Monoclinic BaSr2MgTe4 from first principles

This crystal was modelled from BaSr2CaTe4 (P2/m) by replacing Ca by Mg.

Method
We optimised the atoms and lattice with plane-wave PBEsol in GPAW, keeping the symmetry. We then ran the hybrid HSE06 (VASP) on the result. For comparison we relaxed it with the machine-learned potential MACE-MPA-0 and r2SCAN (VASP).

Computing times, on virtual CPUs of a shared AMD EPYC server
Method | k-points | One run
PBEsol (GPAW) | 3×5×3 | 5 min on 2 CPUs
r2SCAN (VASP) | 3×5×3 | not given
MS-PBEl (VASP) | 3×5×3 | not given
B1WC (VASP) | 2×3×2 | not given
HSE06 (VASP) | 2×4×2 | not given
MACE-MPA-0 | n/a | under 1 s on 1 CPU
One run is the wall time to compute the 8-atom cell from scratch, at fixed geometry with those k-points, plus any analysis of its bands, orbitals and charges, which differs between methods. Semilocal runs correct the energies, forces and stresses of HSE06 (VASP) for a coarse k-mesh, and a single run's time leaves them out.

Spin-orbit coupling is left out of the properties listed below, though the crystal holds Te. The HSE06 k-mesh is coarse, which can put its gap about 0.05 eV off.

Structure
data_BaSr2MgTe4
_symmetry_space_group_name_H-M 'P2/m'
_symmetry_Int_Tables_number 10
_cell_length_a 8.034
_cell_length_b 4.632
_cell_length_c 8.05
_cell_angle_alpha 90
_cell_angle_beta 109.57
_cell_angle_gamma 90
loop_
_atom_site_label
_atom_site_fract_x
_atom_site_fract_y
_atom_site_fract_z
Mg1 0.5 0.5 0
Sr1 0 0.5 0.5
Sr2 0.5 0 0.5
Te1 0.723 0 0.2322
Te2 0.2679 0.5 0.2508
Ba1 0 0 0

Ba has 6 Te at 3.34 to 3.35 Å; Sr has 6 Te at 3.22 to 3.43 Å; Mg has 6 Te at 3.13 to 3.17 Å.

Properties
Property | Method and value
Band gap (eV) | PBEsol gives 1.34, HSE06 gives 2.14, r2SCAN gives 1.93
Formation energy (eV/atom) | PBEsol gives −1.429, MACE-MPA-0 gives −1.461, r2SCAN gives −1.705
Volume per atom (Å³) | PBEsol gives 35.28, MACE-MPA-0 gives 36.77, r2SCAN gives 36.68
Bulk modulus (GPa) | PBEsol gives 37, MACE-MPA-0 gives 35, r2SCAN gives 36
Harmonic-mean electron mass (m_e) | PBEsol gives 0.167
Harmonic-mean hole mass (m_e) | PBEsol gives 0.30, HSE06 gives 0.34, r2SCAN gives 0.38

In PBEsol the gap is direct; the valence edge is mainly Te p; the conduction edge is mainly Mg s and Te s.

Stability
At 0 K, PBEsol finds no imaginary vibration at the zone centre.